Relaxed structures: BaAgAlGe2

In BaAgAlGe2, a fraction x of the Al atoms was replaced by Cd. Every composition used one cell of 15 atoms with 3 of these sites, and the atoms and the lattice relaxed.

BaAgAlGe2 (started in I-4m2), relaxed in PBEsol (GPAW) (doubtful: it relaxed to a cell whose proportions differ from the given one's by over 8%):
{"group": "F222", "cell": {"a": 6.37, "b": 6.375, "c": 10.876}, "sites": [["Ag", "4d", 0.25, 0.25, 0.75], ["Al", "4c", 0.25, 0.25, 0.25], ["Ba", "4a", 0, 0, 0], ["Ge", "8g", 0, 0, 0.3803]]}

Ba3Ag3Al2CdGe6 (F222), relaxed in PBEsol (GPAW) (doubtful: it relaxed to a cell whose proportions differ from the given one's by over 8%):
{"group": "F222", "cell": {"a": 6.389, "b": 10.926, "c": 19.218}, "sites": [["Ag", "4c", 0.25, 0.25, 0.25], ["Ag", "8h", 0.25, 0.25, 0.5824], ["Al", "8h", 0.25, 0.25, 0.0816], ["Ba", "4b", 0, 0, 0.5], ["Ba", "8g", 0, 0, 0.1667], ["Cd", "4d", 0.25, 0.25, 0.75], ["Ge", "8f", 0, 0.1191, 0], ["Ge", "16k", 0.0076, 0.1182, 0.3364]]}

BaAgCdGe2 (F222), relaxed in r2SCAN (VASP):
{"group": "F222", "cell": {"a": 6.536, "b": 6.555, "c": 11.183}, "sites": [["Ag", "4c", 0.25, 0.25, 0.25], ["Ba", "4a", 0, 0, 0], ["Cd", "4d", 0.25, 0.25, 0.75], ["Ge", "8g", 0, 0, 0.387]]}

BaAgCdGe2 (F222), relaxed in PBEsol (GPAW) (doubtful: it relaxed to a cell whose proportions differ from the given one's by over 8%):
{"group": "F222", "cell": {"a": 6.433, "b": 6.462, "c": 11.111}, "sites": [["Ag", "4c", 0.25, 0.25, 0.25], ["Ba", "4a", 0, 0, 0], ["Cd", "4d", 0.25, 0.25, 0.75], ["Ge", "8g", 0, 0, 0.3854]]}
